Relaxed structures: IrNiSi4

A uniaxial stress strained IrNiSi4 along [0001]. Positive strain is tensile. Indices refer to the conventional cell of the ordered crystal (R-3m). On the cubic axes of the simpler crystal in which Ni and Ir aren't told apart, [0001] is of the type <111>. The atoms and the rest of the lattice relaxed, so that the only stress is the imposed one.

IrNiSi4 (R-3m), -0.8% uniaxial strain along [0001], relaxed in r2SCAN (VASP):
{"group": "R-3m", "cell": {"a": 3.927, "c": 19.068}, "sites": [["Ir", "3b", 0, 0, 0.5], ["Ni", "3a", 0, 0, 0], ["Si", "6c", 0, 0, 0.1218], ["Si", "6c", 0, 0, 0.3718]]}

IrNiSi4 (R-3m), -0.8% uniaxial strain along [0001], relaxed in PBEsol (VASP):
{"group": "R-3m", "cell": {"a": 3.929, "c": 19.051}, "sites": [["Ir", "3b", 0, 0, 0.5], ["Ni", "3a", 0, 0, 0], ["Si", "6c", 0, 0, 0.1219], ["Si", "6c", 0, 0, 0.3717]]}

IrNiSi4 (R-3m), -0.8% uniaxial strain along [0001], relaxed in LDA (SIESTA):
{"group": "R-3m", "cell": {"a": 3.908, "c": 18.985}, "sites": [["Ir", "3b", 0, 0, 0.5], ["Ni", "3a", 0, 0, 0], ["Si", "6c", 0, 0, 0.1216], ["Si", "6c", 0, 0, 0.3717]]}

IrNiSi4 (R-3m), +0.8% uniaxial strain along [0001], relaxed in r2SCAN (VASP):
{"group": "R-3m", "cell": {"a": 3.906, "c": 19.376}, "sites": [["Ir", "3b", 0, 0, 0.5], ["Ni", "3a", 0, 0, 0], ["Si", "6c", 0, 0, 0.1206], ["Si", "6c", 0, 0, 0.3728]]}

IrNiSi4 (R-3m), +0.8% uniaxial strain along [0001], relaxed in PBEsol (VASP):
{"group": "R-3m", "cell": {"a": 3.908, "c": 19.358}, "sites": [["Ir", "3b", 0, 0, 0.5], ["Ni", "3a", 0, 0, 0], ["Si", "6c", 0, 0, 0.1208], ["Si", "6c", 0, 0, 0.3727]]}

IrNiSi4 (R-3m), +0.8% uniaxial strain along [0001], relaxed in LDA (SIESTA):
{"group": "R-3m", "cell": {"a": 3.886, "c": 19.291}, "sites": [["Ir", "3b", 0, 0, 0.5], ["Ni", "3a", 0, 0, 0], ["Si", "6c", 0, 0, 0.1205], ["Si", "6c", 0, 0, 0.3726]]}

IrNiSi4 (R-3m), +1.6% uniaxial strain along [0001], relaxed in r2SCAN (VASP):
{"group": "R-3m", "cell": {"a": 3.896, "c": 19.529}, "sites": [["Ir", "3b", 0, 0, 0.5], ["Ni", "3a", 0, 0, 0], ["Si", "6c", 0, 0, 0.12], ["Si", "6c", 0, 0, 0.3733]]}

IrNiSi4 (R-3m), +1.6% uniaxial strain along [0001], relaxed in PBEsol (VASP):
{"group": "R-3m", "cell": {"a": 3.896, "c": 19.512}, "sites": [["Ir", "3b", 0, 0, 0.5], ["Ni", "3a", 0, 0, 0], ["Si", "6c", 0, 0, 0.1202], ["Si", "6c", 0, 0, 0.3732]]}

IrNiSi4 (R-3m), +1.6% uniaxial strain along [0001], relaxed in LDA (SIESTA):
{"group": "R-3m", "cell": {"a": 3.874, "c": 19.444}, "sites": [["Ir", "3b", 0, 0, 0.5], ["Ni", "3a", 0, 0, 0], ["Si", "6c", 0, 0, 0.1198], ["Si", "6c", 0, 0, 0.3731]]}

IrNiSi4 (R-3m), +1.6% uniaxial strain along [0001], other dimensions held, relaxed in r2SCAN (VASP):
{"group": "R-3m", "cell": {"a": 3.916, "c": 19.529}, "sites": [["Ir", "3b", 0, 0, 0.5], ["Ni", "3a", 0, 0, 0], ["Si", "6c", 0, 0, 0.1205], ["Si", "6c", 0, 0, 0.3731]]}

IrNiSi4 (R-3m), +1.6% uniaxial strain along [0001], other dimensions held, relaxed in PBEsol (VASP):
{"group": "R-3m", "cell": {"a": 3.919, "c": 19.512}, "sites": [["Ir", "3b", 0, 0, 0.5], ["Ni", "3a", 0, 0, 0], ["Si", "6c", 0, 0, 0.1207], ["Si", "6c", 0, 0, 0.373]]}

IrNiSi4 (R-3m), +1.6% uniaxial strain along [0001], other dimensions held, relaxed in LDA (SIESTA):
{"group": "R-3m", "cell": {"a": 3.897, "c": 19.444}, "sites": [["Ir", "3b", 0, 0, 0.5], ["Ni", "3a", 0, 0, 0], ["Si", "6c", 0, 0, 0.1203], ["Si", "6c", 0, 0, 0.3729]]}
